Crystal record: V3PdN (Pm-3m)

V3PdN was derived from V3PtN (Pm-3m) by replacing Pt by Pd.

PBEsol: plane-wave DFT (our DFT code), gave the structure
HSE06: hybrid DFT (our DFT code), relaxed for itself
MACE-MPA-0: machine-learned potential, relaxed for itself
r2SCAN: meta-GGA DFT (our DFT code), relaxed for itself

Computing times, on virtual CPUs of a shared AMD EPYC server
Method | k-points | One run
PBEsol (our DFT code) | 10×10×10 | 10 s on 1 CPU
r2SCAN (our DFT code) | 10×10×10 | 9.8 s on 1 CPU
HSE06 (our DFT code) | 8×8×8 | 36 s on 4 CPUs
RPA@r2SCAN (VASP) | n/a | not given
MACE-MPA-0 | n/a | under 1 s on 1 CPU
PBEsol+DMFT (w2dynamics) | 16×16×16 | not given
One run is the wall time to compute the 5-atom cell from scratch, at fixed geometry with those k-points, plus any analysis of its bands, orbitals and charges, which differs between methods. The RPA's time for a cell covers about twenty starts of its program, on the primitive cell and several k-meshes, which count as one run. DMFT's k-points and times are for primitive cells, which can have fewer atoms, and one run covers its bands and all the iterations of its loop.

HSE06 tends to make a metal's bands too wide and its moments too large, so a GGA is often nearer to measurement. The density of states is a broadened average over interpolated bands, and can be 20% or more from the value at the Fermi level itself.

The crystal is cubic (Pm-3m). Its primitive cell in POSCAR format:
V3PdN
1.0
3.8901 0 0
0 3.8901 0
0 0 3.8901
N V Pd
1 3 1
Direct
0.5 0.5 0.5
0 0.5 0.5
0.5 0 0.5
0.5 0.5 0
0 0 0

At 0 K, PBEsol finds no imaginary vibration at the zone centre. The RPA's numerical error is about 5 meV per atom in a crystal with a clear gap and 15 in one without, or at times three times that, so it doesn't resolve smaller differences. In RPA@r2SCAN (VASP), at the PBEsol geometry and so with some strain energy, this crystal's formation energy from the elements is −0.656 eV/atom.

Property | PBEsol | HSE06 | MACE-MPA-0 | r2SCAN
Formation energy (eV/atom) | −0.723 | −0.674 | −0.628 | −0.684
Volume per atom (Å³) | 11.77 | 11.76 | 12.19 | 11.99
Bulk modulus (GPa) | 253 | 260 | 213 | 247
Density of states at E_F (states/eV per atom) | 0.96 | 0.59 | n/a | 0.91
Shear modulus (GPa) | 116 | 52 | 82 | 99
Debye temperature from elasticity (K) | 567 | 383 | 481 | 526
Highest phonon at Γ (cm⁻¹) | 733 | 745 | 517 | 715

It has no band gap in PBEsol, and the states at the Fermi level are mainly V d. It has none in HSE06 either. Dynamical mean-field theory (PBEsol+DMFT in w2dynamics; U = 5.2 eV and J = 0.7 eV on Pd d; U = 5.8 eV and J = 0.64 eV on V d; a static U of 6 eV on N p) describes the paramagnet at 600 K. Such results depend on U and J, and some true Mott insulators stay metals. The paramagnet is a Fermi liquid. It has a mass enhancement of 1.6 and no large unscreened d moment.